Relaxed structures: CoNi4Si10

A uniaxial stress strained CoNi4Si10 along [0001]. Positive strain is tensile. Indices refer to the conventional cell of the ordered crystal (R-3m). On the cubic axes of the simpler crystal in which Co and Ni aren't told apart, [0001] is of the type <111>. The atoms and the rest of the lattice relaxed, so that the only stress is the imposed one.

CoNi4Si10 (R-3m), relaxed in PBEsol (VASP):
{"group": "R-3m", "cell": {"a": 3.792, "c": 46.448}, "sites": [["Co", "3a", 0, 0, 0], ["Ni", "6c", 0, 0, 0.2001], ["Ni", "6c", 0, 0, 0.4], ["Si", "6c", 0, 0, 0.0487], ["Si", "6c", 0, 0, 0.1499], ["Si", "6c", 0, 0, 0.2506], ["Si", "6c", 0, 0, 0.349], ["Si", "6c", 0, 0, 0.4497]]}

CoNi4Si10 (R-3m), relaxed in r2SCAN+rVV10 (VASP):
{"group": "R-3m", "cell": {"a": 3.781, "c": 46.31}, "sites": [["Co", "3a", 0, 0, 0], ["Ni", "6c", 0, 0, 0.2], ["Ni", "6c", 0, 0, 0.4002], ["Si", "6c", 0, 0, 0.0487], ["Si", "6c", 0, 0, 0.1499], ["Si", "6c", 0, 0, 0.2506], ["Si", "6c", 0, 0, 0.349], ["Si", "6c", 0, 0, 0.4498]]}

CoNi4Si10 (R-3m), relaxed in LDA (CP2K):
{"group": "R-3m", "cell": {"a": 3.757, "c": 46.031}, "sites": [["Co", "3a", 0, 0, 0], ["Ni", "6c", 0, 0, 0.2], ["Ni", "6c", 0, 0, 0.4002], ["Si", "6c", 0, 0, 0.0488], ["Si", "6c", 0, 0, 0.1499], ["Si", "6c", 0, 0, 0.2505], ["Si", "6c", 0, 0, 0.349], ["Si", "6c", 0, 0, 0.4498]]}

CoNi4Si10 (R-3m), -1% uniaxial strain along [0001], relaxed in PBEsol (VASP):
{"group": "R-3m", "cell": {"a": 3.801, "c": 45.99}, "sites": [["Co", "3a", 0, 0, 0], ["Ni", "6c", 0, 0, 0.2001], ["Ni", "6c", 0, 0, 0.4001], ["Si", "6c", 0, 0, 0.0489], ["Si", "6c", 0, 0, 0.1497], ["Si", "6c", 0, 0, 0.2507], ["Si", "6c", 0, 0, 0.3488], ["Si", "6c", 0, 0, 0.4499]]}

CoNi4Si10 (R-3m), -1% uniaxial strain along [0001], relaxed in LDA (CP2K):
{"group": "R-3m", "cell": {"a": 3.766, "c": 45.58}, "sites": [["Co", "3a", 0, 0, 0], ["Ni", "6c", 0, 0, 0.2], ["Ni", "6c", 0, 0, 0.4002], ["Si", "6c", 0, 0, 0.049], ["Si", "6c", 0, 0, 0.1497], ["Si", "6c", 0, 0, 0.2507], ["Si", "6c", 0, 0, 0.3489], ["Si", "6c", 0, 0, 0.45]]}

CoNi4Si10 (R-3m), +1% uniaxial strain along [0001], relaxed in PBEsol (VASP):
{"group": "R-3m", "cell": {"a": 3.783, "c": 46.919}, "sites": [["Co", "3a", 0, 0, 0], ["Ni", "6c", 0, 0, 0.2001], ["Ni", "6c", 0, 0, 0.4], ["Si", "6c", 0, 0, 0.0485], ["Si", "6c", 0, 0, 0.1501], ["Si", "6c", 0, 0, 0.2504], ["Si", "6c", 0, 0, 0.3491], ["Si", "6c", 0, 0, 0.4495]]}

CoNi4Si10 (R-3m), +1% uniaxial strain along [0001], relaxed in LDA (CP2K):
{"group": "R-3m", "cell": {"a": 3.748, "c": 46.501}, "sites": [["Co", "3a", 0, 0, 0], ["Ni", "6c", 0, 0, 0.2001], ["Ni", "6c", 0, 0, 0.4001], ["Si", "6c", 0, 0, 0.0486], ["Si", "6c", 0, 0, 0.1501], ["Si", "6c", 0, 0, 0.2504], ["Si", "6c", 0, 0, 0.3492], ["Si", "6c", 0, 0, 0.4495]]}

CoNi4Si10 (R-3m), +2% uniaxial strain along [0001], relaxed in PBEsol (VASP):
{"group": "R-3m", "cell": {"a": 3.774, "c": 47.384}, "sites": [["Co", "3a", 0, 0, 0], ["Ni", "6c", 0, 0, 0.2001], ["Ni", "6c", 0, 0, 0.4], ["Si", "6c", 0, 0, 0.0483], ["Si", "6c", 0, 0, 0.1503], ["Si", "6c", 0, 0, 0.2503], ["Si", "6c", 0, 0, 0.3493], ["Si", "6c", 0, 0, 0.4493]]}

CoNi4Si10 (R-3m), +2% uniaxial strain along [0001], relaxed in r2SCAN+rVV10 (VASP):
{"group": "R-3m", "cell": {"a": 3.764, "c": 47.245}, "sites": [["Co", "3a", 0, 0, 0], ["Ni", "6c", 0, 0, 0.2001], ["Ni", "6c", 0, 0, 0.4001], ["Si", "6c", 0, 0, 0.0483], ["Si", "6c", 0, 0, 0.1503], ["Si", "6c", 0, 0, 0.2503], ["Si", "6c", 0, 0, 0.3493], ["Si", "6c", 0, 0, 0.4493]]}

CoNi4Si10 (R-3m), +2% uniaxial strain along [0001], relaxed in LDA (CP2K):
{"group": "R-3m", "cell": {"a": 3.739, "c": 46.961}, "sites": [["Co", "3a", 0, 0, 0], ["Ni", "6c", 0, 0, 0.2001], ["Ni", "6c", 0, 0, 0.4001], ["Si", "6c", 0, 0, 0.0484], ["Si", "6c", 0, 0, 0.1503], ["Si", "6c", 0, 0, 0.2502], ["Si", "6c", 0, 0, 0.3493], ["Si", "6c", 0, 0, 0.4493]]}

CoNi4Si10 (R-3m), +2% uniaxial strain along [0001], other dimensions held, relaxed in PBEsol (VASP):
{"group": "R-3m", "cell": {"a": 3.792, "c": 47.384}, "sites": [["Co", "3a", 0, 0, 0], ["Ni", "6c", 0, 0, 0.2001], ["Ni", "6c", 0, 0, 0.4], ["Si", "6c", 0, 0, 0.0484], ["Si", "6c", 0, 0, 0.1502], ["Si", "6c", 0, 0, 0.2504], ["Si", "6c", 0, 0, 0.3492], ["Si", "6c", 0, 0, 0.4493]]}

CoNi4Si10 (R-3m), +2% uniaxial strain along [0001], other dimensions held, relaxed in LDA (CP2K):
{"group": "R-3m", "cell": {"a": 3.757, "c": 46.961}, "sites": [["Co", "3a", 0, 0, 0], ["Ni", "6c", 0, 0, 0.2001], ["Ni", "6c", 0, 0, 0.4001], ["Si", "6c", 0, 0, 0.0484], ["Si", "6c", 0, 0, 0.1502], ["Si", "6c", 0, 0, 0.2503], ["Si", "6c", 0, 0, 0.3493], ["Si", "6c", 0, 0, 0.4494]]}
